Relaxed structures: Sr2NCl

One point defect at a time was put into strained Sr2NCl: Cl vacancy; Sr vacancy. The perfect cell has 28 atoms. Its lattice was held, and the atoms relaxed.

Sr2NCl (R-3m), under +1% of biaxial strain in the (0001) plane, relaxed in PBEsol (VASP):
{"group": "R-3m", "cell": {"a": 3.892, "c": 20.819}, "sites": [["Cl", "3a", 0, 0, 0], ["N", "3b", 0, 0, 0.5], ["Sr", "6c", 0, 0, 0.2306]]}

A neutral Cl vacancy in Sr2NCl (R-3m), under +1% of biaxial strain in the (0001) plane, 28-atom cell, spin-polarized, relaxed in PBEsol (VASP):
{"group": "R-3", "cell": {"a": 10.296, "c": 20.819}, "sites": [["Cl", "18f", 0.0472, 0.8096, 0.6667], ["N", "3b", 0, 0, 0.5], ["N", "18f", 0.047, 0.8088, 0.167], ["Sr", "6c", 0, 0, 0.2307], ["Sr", "18f", 0.0474, 0.8094, 0.436], ["Sr", "18f", 0.0475, 0.8098, 0.8974]]}

A neutral Sr vacancy in Sr2NCl (R-3m), under +1% of biaxial strain in the (0001) plane, 28-atom cell, spin-polarized, relaxed in PBEsol (VASP):
{"group": "R3", "cell": {"a": 10.296, "c": 20.819}, "sites": [["Cl", "3a", 0, 0, 0.9993], ["Cl", "9b", 0.0519, 0.8019, 0.6645], ["Cl", "9b", 0.1444, 0.4304, 0.9995], ["N", "3a", 0, 0, 0.4979], ["N", "9b", 0.0425, 0.8061, 0.1651], ["N", "9b", 0.1245, 0.4047, 0.5081], ["Sr", "3a", 0, 0, 0.2291], ["Sr", "9b", 0.0472, 0.813, 0.8953], ["Sr", "9b", 0.0497, 0.8088, 0.4347], ["Sr", "9b", 0.1407, 0.4266, 0.7682], ["Sr", "9b", 0.1516, 0.4295, 0.2328]]}
